Relaxed structures: Mg2Cd2S3Se

In Mg2Cd2S3Se, every Cd atom was replaced by Zn, Hg or Pb. Each began in the structure of Mg2Cd2S3Se, and the atoms and the lattice relaxed within its symmetry.

Mg2Cd2S3Se (Cmm2), relaxed in GAM (VASP):
{"group": "Cmm2", "cell": {"a": 8.359, "b": 8.401, "c": 5.904}, "sites": [["Cd", "4d", 0.2461, 0.5, 0.9996], ["Mg", "4e", 0, 0.2594, 0.4863], ["S", "2b", 0, 0.5, 0.7268], ["S", "4c", 0.25, 0.25, 0.2611], ["Se", "2a", 0, 0, 0.7244]]}

Mg2Cd2S3Se (Cmm2), relaxed in LDA (GPAW):
{"group": "Cmm2", "cell": {"a": 8.138, "b": 8.15, "c": 5.684}, "sites": [["Cd", "4d", 0.2455, 0.5, 0.9995], ["Mg", "4e", 0, 0.2579, 0.4865], ["S", "2b", 0, 0.5, 0.7353], ["S", "4c", 0.25, 0.25, 0.2534], ["Se", "2a", 0, 0, 0.7312]]}

Mg2Cd2S3Se (Cmm2), relaxed in B1WC (VASP):
{"group": "Cmm2", "cell": {"a": 8.206, "b": 8.225, "c": 5.748}, "sites": [["Cd", "4d", 0.2456, 0.5, 0.9994], ["Mg", "4e", 0, 0.2579, 0.4867], ["S", "2b", 0, 0.5, 0.7332], ["S", "4c", 0.25, 0.25, 0.2551], ["Se", "2a", 0, 0, 0.7297]]}

Mg2Zn2S3Se (Cmm2), relaxed in PBEsol (VASP):
{"group": "Cmm2", "cell": {"a": 7.844, "b": 7.882, "c": 5.603}, "sites": [["Mg", "4d", 0.2428, 0, 0.5142], ["S", "2a", 0, 0, 0.2404], ["S", "4c", 0.25, 0.25, 0.7702], ["Se", "2b", 0, 0.5, 0.2436], ["Zn", "4e", 0, 0.2439, 0.001]]}

Mg2Zn2S3Se (Cmm2), relaxed in GAM (VASP):
{"group": "Cmm2", "cell": {"a": 8.016, "b": 8.032, "c": 5.675}, "sites": [["Mg", "4d", 0.2417, 0, 0.5147], ["S", "2a", 0, 0, 0.2468], ["S", "4c", 0.25, 0.25, 0.7634], ["Se", "2b", 0, 0.5, 0.2498], ["Zn", "4e", 0, 0.2444, 0.0009]]}

Mg2Zn2S3Se (Cmm2), relaxed in B1WC (VASP):
{"group": "Cmm2", "cell": {"a": 7.829, "b": 7.864, "c": 5.589}, "sites": [["Mg", "4d", 0.2429, 0, 0.514], ["S", "2a", 0, 0, 0.2414], ["S", "4c", 0.25, 0.25, 0.7693], ["Se", "2b", 0, 0.5, 0.2444], ["Zn", "4e", 0, 0.244, 0.0011]]}

Mg2Hg2S3Se (Cmm2), relaxed in GAM (VASP):
{"group": "Cmm2", "cell": {"a": 8.428, "b": 8.488, "c": 5.916}, "sites": [["Hg", "4d", 0.2497, 0.5, 0.9995], ["Mg", "4e", 0, 0.2621, 0.4859], ["S", "2b", 0, 0.5, 0.7241], ["S", "4c", 0.25, 0.25, 0.2666], ["Se", "2a", 0, 0, 0.7174]]}

Mg2Hg2S3Se (Cmm2), relaxed in r2SCAN (GPAW):
{"group": "Cmm2", "cell": {"a": 8.333, "b": 8.368, "c": 5.793}, "sites": [["Hg", "4d", 0.2473, 0.5, 0.9996], ["Mg", "4e", 0, 0.2589, 0.4866], ["S", "2b", 0, 0.5, 0.7281], ["S", "4c", 0.25, 0.25, 0.2611], ["Se", "2a", 0, 0, 0.7228]]}

Mg2Hg2S3Se (Cmm2), relaxed in B1WC (VASP):
{"group": "Cmm2", "cell": {"a": 8.275, "b": 8.298, "c": 5.707}, "sites": [["Hg", "4d", 0.2473, 0.5, 0.9998], ["Mg", "4e", 0, 0.2594, 0.4863], ["S", "2b", 0, 0.5, 0.7323], ["S", "4c", 0.25, 0.25, 0.2582], ["Se", "2a", 0, 0, 0.7246]]}

Mg2Hg2S3Se (Cmm2), relaxed in HSE06 (VASP):
{"group": "Cmm2", "cell": {"a": 8.321, "b": 8.348, "c": 5.781}, "sites": [["Hg", "4d", 0.2473, 0.5, 0.9995], ["Mg", "4e", 0, 0.259, 0.4865], ["S", "2b", 0, 0.5, 0.73], ["S", "4c", 0.25, 0.25, 0.2595], ["Se", "2a", 0, 0, 0.7243]]}

Mg2Pb2S3Se (Cmm2), unstable to distortion according to a learned potential, relaxed in GAM (VASP):
{"group": "Cmm2", "cell": {"a": 8.56, "b": 8.856, "c": 6.486}, "sites": [["Mg", "4e", 0, 0.2601, 0.4863], ["Pb", "4d", 0.2368, 0.5, 0.0024], ["S", "2b", 0, 0.5, 0.678], ["S", "4c", 0.25, 0.25, 0.29], ["Se", "2a", 0, 0, 0.7099]]}

Mg2Pb2S3Se (Cmm2), unstable to distortion according to a learned potential, relaxed in LDA (GPAW):
{"group": "Cmm2", "cell": {"a": 8.272, "b": 8.609, "c": 6.283}, "sites": [["Mg", "4e", 0, 0.2536, 0.4889], ["Pb", "4d", 0.2306, 0.5, 0.0035], ["S", "2b", 0, 0.5, 0.6725], ["S", "4c", 0.25, 0.25, 0.2843], ["Se", "2a", 0, 0, 0.7195]]}

Mg2Pb2S3Se (Cmm2), unstable to distortion according to a learned potential, relaxed in B1WC (VASP):
{"group": "Cmm2", "cell": {"a": 8.371, "b": 8.678, "c": 6.335}, "sites": [["Mg", "4e", 0, 0.2553, 0.4884], ["Pb", "4d", 0.2338, 0.5, 0.0028], ["S", "2b", 0, 0.5, 0.677], ["S", "4c", 0.25, 0.25, 0.285], ["Se", "2a", 0, 0, 0.7159]]}

Mg2Pb2S3Se (Cmm2), unstable to distortion according to a learned potential, relaxed in HSE06 (VASP):
{"group": "Cmm2", "cell": {"a": 8.46, "b": 8.731, "c": 6.392}, "sites": [["Mg", "4e", 0, 0.2566, 0.4881], ["Pb", "4d", 0.2366, 0.5, 0.0019], ["S", "2b", 0, 0.5, 0.6804], ["S", "4c", 0.25, 0.25, 0.2865], ["Se", "2a", 0, 0, 0.7119]]}

Mg2Hg2S3Se (Cmm2), held on the lattice of Mg2Cd2S3Se, relaxed in PBEsol (VASP):
{"group": "Cmm2", "cell": {"a": 8.232, "b": 8.25, "c": 5.76}, "sites": [["Hg", "4d", 0.2475, 0.5, 0.9999], ["Mg", "4e", 0, 0.2599, 0.4861], ["S", "2b", 0, 0.5, 0.7327], ["S", "4c", 0.25, 0.25, 0.2584], ["Se", "2a", 0, 0, 0.7239]]}

Mg2Hg2S3Se (Cmm2), held on the lattice of Mg2Cd2S3Se, relaxed in GAM (VASP):
{"group": "Cmm2", "cell": {"a": 8.36, "b": 8.401, "c": 5.904}, "sites": [["Hg", "4d", 0.2494, 0.5, 0.9993], ["Mg", "4e", 0, 0.262, 0.4858], ["S", "2b", 0, 0.5, 0.7245], ["S", "4c", 0.25, 0.25, 0.2666], ["Se", "2a", 0, 0, 0.7175]]}

Mg2Hg2S3Se (Cmm2), held on the lattice of Mg2Cd2S3Se, relaxed in B1WC (VASP):
{"group": "Cmm2", "cell": {"a": 8.207, "b": 8.227, "c": 5.747}, "sites": [["Hg", "4d", 0.2473, 0.5, 0.9997], ["Mg", "4e", 0, 0.2595, 0.4863], ["S", "2b", 0, 0.5, 0.7324], ["S", "4c", 0.25, 0.25, 0.2582], ["Se", "2a", 0, 0, 0.7246]]}

Mg2Hg2S3Se (Cmm2), held on the lattice of Mg2Cd2S3Se, relaxed in HSE06 (VASP):
{"group": "Cmm2", "cell": {"a": 8.262, "b": 8.284, "c": 5.812}, "sites": [["Hg", "4d", 0.2474, 0.5, 0.9994], ["Mg", "4e", 0, 0.2591, 0.4866], ["S", "2b", 0, 0.5, 0.7303], ["S", "4c", 0.25, 0.25, 0.2595], ["Se", "2a", 0, 0, 0.7242]]}
